Relaxed structures: InGaAl2O6

In InGaAl2O6, a fraction x of the Ga atoms was replaced by Sc. Every composition used one cell of 20 atoms with 2 of these sites, and the atoms and the lattice relaxed.

In2ScGaAl4O12 (P1), relaxed in r2SCAN (VASP) (doubtful: two programs disagree under PBEsol):
20
Lattice="0.0002 -6.1676 -0.0029 6.1708 1.5416 0.1349 -1.2673 -3.0811 5.7532" pbc="T T T"
O 1.986 -3.02 0.828
O 1.976 -0.065 0.839
Al 4.763 -4.641 1.237
Al 4.742 -1.527 1.218
O 5.67 -3.077 1.391
O 5.746 -0.008 1.451
Sc 1.512 -4.624 1.992
Ga 1.605 -1.544 2.002
O 3.557 -4.636 2.593
O 3.54 -1.531 2.583
O 1.552 -6.24 3.407
O 1.564 -3.008 3.394
Al 3.328 -6.179 4.016
Al 3.346 -3.067 4.005
O 5.156 -3.072 4.096
O 5.114 -6.173 4.181
In -0.028 -6.162 4.743
In 0.004 -3.083 4.741
O 3.132 -7.73 5.215
O 3.114 -4.6 5.189

In2ScGaAl4O12 (P1), relaxed in PBEsol (Quantum ESPRESSO) (doubtful: two programs disagree under PBEsol):
20
Lattice="-0.0003 -6.1436 -0.0006 6.0687 1.536 0.2334 -1.154 -3.0713 5.7448" pbc="T T T"
O 1.977 -3.04 0.925
O 1.97 -0.036 0.932
Al 4.666 -1.516 1.247
Al 4.658 -4.627 1.272
O 5.602 -3.07 1.388
O 5.683 -0.003 1.456
Sc 1.395 -4.607 2.147
Ga 1.583 -1.539 2.091
O 3.535 -1.533 2.646
O 3.514 -4.609 2.663
O 1.567 -6.22 3.502
O 1.568 -2.991 3.488
Al 3.361 -6.15 4.039
Al 3.388 -3.065 4.004
O 5.257 -3.07 4.071
O 5.17 -6.142 4.177
In -0.016 -6.144 4.87
In -0.01 -3.067 4.87
O 3.226 -7.712 5.236
O 3.188 -4.576 5.218

InScAl2O6 (Cm), relaxed in r2SCAN (VASP):
{"group": "Cm", "cell": {"a": 11.903, "b": 3.118, "c": 5.868, "beta": 96.05}, "sites": [["Al", "2a", 0.3484, 0, 0.654], ["Al", "2a", 0.3949, 0.5, 0.1733], ["In", "2a", 0.071, 0, 0.8597], ["O", "2a", 0.0061, 0.5, 0.6514], ["O", "2a", 0.1698, 0, 0.1612], ["O", "2a", 0.1939, 0, 0.623], ["O", "2a", 0.3328, 0.5, 0.4331], ["O", "2a", 0.3638, 0.5, 0.8684], ["O", "2a", 0.4751, 0, 0.1883], ["Sc", "2a", 0.144, 0.5, 0.3873]]}
